Cubic Mg2Re2O7 from first principles

This crystal was modelled from Cd2Re2O7 (Fd-3m) by replacing Cd by Mg.

PBEsol: plane-wave DFT (VASP), gave the structure
PET-OMat-S: machine-learned potential, relaxed for itself

Computing times, on virtual CPUs of a shared server
Method | k-points | One run
PBEsol (VASP) | 5×5×5 | 4.9 min on 8 CPUs
PET-OMat-S | n/a | under 1 s on 1 CPU
One run is the wall time to compute the 22-atom cell from scratch, at fixed geometry with those k-points, plus any analysis of its bands, orbitals and charges, which differs between methods.

A machine-learned potential finds that this structure, once disturbed, distorts and gains at least 39 meV per atom. PBEsol often misses the gap of magnetic compounds like this one. Bulk Mg2Re2O7 was computed with parallel spins. At its relaxed geometry under PBEsol, one antiparallel start ends within 15 meV per magnetic atom, so the true order is left open.

The crystal is cubic (Fd-3m). Its primitive cell in extended XYZ format, in Å:
22
Lattice="0 5.0055 5.0055 5.0055 0 5.0055 5.0055 5.0055 0" pbc="T T T"
O 0 0 0
O 2.503 2.503 2.503
O 5.005 5.005 2.975
O 7.508 7.508 5.477
O 5.005 7.036 5.005
O 2.975 5.005 5.005
O 7.036 5.005 5.005
O 5.005 2.975 5.005
O 5.005 5.005 7.036
O 5.477 7.508 7.508
O 9.539 7.508 7.508
O 7.508 7.508 9.539
O 7.508 9.539 7.508
O 7.508 5.477 7.508
Mg 3.754 1.251 3.754
Mg 3.754 3.754 1.251
Mg 1.251 3.754 3.754
Mg 1.251 1.251 1.251
Re 3.754 6.257 3.754
Re 3.754 3.754 6.257
Re 6.257 3.754 3.754
Re 6.257 6.257 6.257

Method | Formation energy (eV/atom) | Spin moment per atom (μB) | Volume per atom (Å³) | Bulk modulus (GPa)
PBEsol | −1.818 | 0.27 | 11.40 | n/a
PET-OMat-S | n/a | n/a | 11.80 | 151

It has no band gap in PBEsol, and the states at the Fermi level are mainly Re d and O p.

At 0 K, PET-OMat-S finds it unstable, with imaginary vibration at the zone centre (down to 242i cm⁻¹).